Relaxed structures: Sc2GaAlO6

Hydrostatic pressure was applied to Sc2GaAlO6. The atoms and the lattice relaxed at each pressure.

Sc2GaAlO6 (P-6m2), at 4 GPa, relaxed in LDA (Quantum ESPRESSO):
{"group": "P-6m2", "cell": {"a": 3.208, "c": 11.419}, "sites": [["Al", "1a", 0, 0, 0], ["Ga", "1d", "1/3", "2/3", 0.5], ["O", "1e", "2/3", "1/3", 0], ["O", "1f", "2/3", "1/3", 0.5], ["O", "2g", 0, 0, 0.1602], ["O", "2h", "1/3", "2/3", 0.3308], ["Sc", "2i", "2/3", "1/3", 0.2451]]}

Sc2GaAlO6 (P-6m2), at 8 GPa, relaxed in LDA (Quantum ESPRESSO):
{"group": "P-6m2", "cell": {"a": 3.191, "c": 11.347}, "sites": [["Al", "1a", 0, 0, 0], ["Ga", "1d", "1/3", "2/3", 0.5], ["O", "1e", "2/3", "1/3", 0], ["O", "1f", "2/3", "1/3", 0.5], ["O", "2g", 0, 0, 0.1602], ["O", "2h", "1/3", "2/3", 0.3308], ["Sc", "2i", "2/3", "1/3", 0.2451]]}

Sc2GaAlO6 (P-6m2), at 12 GPa, relaxed in LDA (Quantum ESPRESSO):
{"group": "P-6m2", "cell": {"a": 3.176, "c": 11.281}, "sites": [["Al", "1a", 0, 0, 0], ["Ga", "1d", "1/3", "2/3", 0.5], ["O", "1e", "2/3", "1/3", 0], ["O", "1f", "2/3", "1/3", 0.5], ["O", "2g", 0, 0, 0.1602], ["O", "2h", "1/3", "2/3", 0.3308], ["Sc", "2i", "2/3", "1/3", 0.2451]]}

Sc2GaAlO6 (P-6m2), at 16 GPa, relaxed in LDA (Quantum ESPRESSO):
{"group": "P-6m2", "cell": {"a": 3.162, "c": 11.22}, "sites": [["Al", "1a", 0, 0, 0], ["Ga", "1d", "1/3", "2/3", 0.5], ["O", "1e", "2/3", "1/3", 0], ["O", "1f", "2/3", "1/3", 0.5], ["O", "2g", 0, 0, 0.1603], ["O", "2h", "1/3", "2/3", 0.3308], ["Sc", "2i", "2/3", "1/3", 0.2451]]}
